W3MoO12 (I4mm)

The starting structure is that of WO3 (P4/nmm), with 1/4 of the W replaced by Mo in one ordered arrangement.

How was it computed?
PBEsol: plane-wave DFT (VASP), gave the structure
HSE06@PBE: hybrid DFT (GPAW), at the PBEsol geometry
PET-OMAD-S: machine-learned potential, relaxed for itself

Computing times, on virtual CPUs of a shared server
Method | k-points | One run
PBEsol (VASP) | 5×5×5 | not given
r2SCAN (VASP) | 5×5×5 | not given
HSE06@PBE (GPAW) | 3×3×3 | 4.6 min on 6 CPUs
PET-OMAD-S | n/a | under 1 s on 1 CPU
One run is the wall time to compute the 16-atom cell from scratch, at fixed geometry with those k-points, plus any analysis of its bands, orbitals and charges, which differs between methods.

A machine-learned potential finds that this structure, once disturbed, distorts and gains at least 6 meV per atom. Spin-orbit coupling is left out of the properties listed below, though the crystal holds W.

Where are the atoms?
{"space_group": "I4mm (No. 107)", "abc_angstrom": [7.524, 7.524, 7.877], "angles": [90, 90, 90], "sites": [["O", "4b", 0, 0.5, 0.0061], ["O", "2a", 0, 0, 0.9961], ["O", "8d", 0, 0.2492, 0.2493], ["O", "8d", 0, 0.2498, 0.751], ["O", "2a", 0, 0, 0.4944], ["Mo", "2a", 0, 0, 0.2163], ["W", "4b", 0, 0.5, 0.2815], ["W", "2a", 0, 0, 0.717]]}

Mo has 6 O at 1.73 to 2.19 Å; W has 6 O at 1.75 to 2.20 Å.

What is known of its stability?
At 0 K, PET-OMAD-S finds it unstable, with imaginary vibration at the zone centre (down to 162i cm⁻¹).

What does the calculation predict?
Property | Method and value
Band gap (eV) | PBEsol gives 0.34, HSE06@PBE gives 2.00
Formation energy (eV/atom) | PBEsol gives −2.155
Volume per atom (Å³) | PBEsol gives 13.94, PET-OMAD-S gives 13.92

In PBEsol the gap is nearly direct; the valence edge is mainly O p; the conduction edge is mainly W d and Mo d.